GePb8C3 (P3m1)

This crystal was derived from GeSi8C3 (P3m1; itself made from Si by substitution) by replacing Si by Pb.

How was it computed?
We optimised the atoms and lattice with plane-wave r2SCAN in VASP, keeping the symmetry. We then ran the hybrid HSE06 (VASP) on the result. For comparison we relaxed it with PBEsol (GPAW).

Computing times, on virtual CPUs of a shared AMD EPYC server
Method | k-points | One run
r2SCAN (VASP) | 9×9×2 | not given
r2SCAN (GPAW) | 9×9×2 | 4.6 min on 8 CPUs
PBEsol (GPAW) | 9×9×2 | 1.8 min on 8 CPUs
MS2 (VASP) | 9×9×2 | not given
mBEEF (VASP) | 9×9×2 | not given
HSE06 (VASP) | 10×10×2 | not given
One run is the wall time to compute the 12-atom cell from scratch, at fixed geometry with those k-points, plus any analysis of its bands, orbitals and charges, which differs between methods. HSE06 (VASP) takes its exact exchange from every second k-point along each axis.

The cell's proportions changed by 42% as it relaxed. A machine-learned potential finds that this structure, once disturbed, distorts and gains at least 19 meV per atom. The formation energy's elemental references include diamond-cubic C. HSE06 tends to make a metal's bands too wide and its moments too large, so a GGA is often nearer to measurement. The density of states is a broadened average over interpolated bands, and can be 20% or more from the value at the Fermi level itself.

Where are the atoms?
The crystal is trigonal (P3m1). Its primitive cell in POSCAR format:
GePb8C3
1.0
3.6465 0 0
-1.8233 3.158 0
0 0 27.51
C Pb Ge
3 8 1
Direct
0 0 0.1952
0 0 0.5363
0.6667 0.3333 0.8
0.6667 0.3333 0.0456
0.6667 0.3333 0.1637
0 0 0.278
0.6667 0.3333 0.382
0.6667 0.3333 0.5009
0.6667 0.3333 0.7165
0 0 0.8304
0 0 0.9478
0 0 0.6036

What does the calculation predict?
Property | Method and value
Formation energy (eV/atom) | r2SCAN gives 0.771, PBEsol gives 0.818
Volume per atom (Å³) | r2SCAN gives 26.40, PBEsol gives 25.27
Density of states within 0.4 eV of E_F (states/eV per atom) | r2SCAN gives 0.42, HSE06 gives 0.36, PBEsol gives 0.42

It has no band gap in r2SCAN. It has none in HSE06 either.

What is known of its stability?
At 0 K, the machine-learned potential PET-OMAD-S finds it unstable, with imaginary vibration in a supercell of 48 atoms (down to 83i cm⁻¹). In r2SCAN it is unstable against its elements.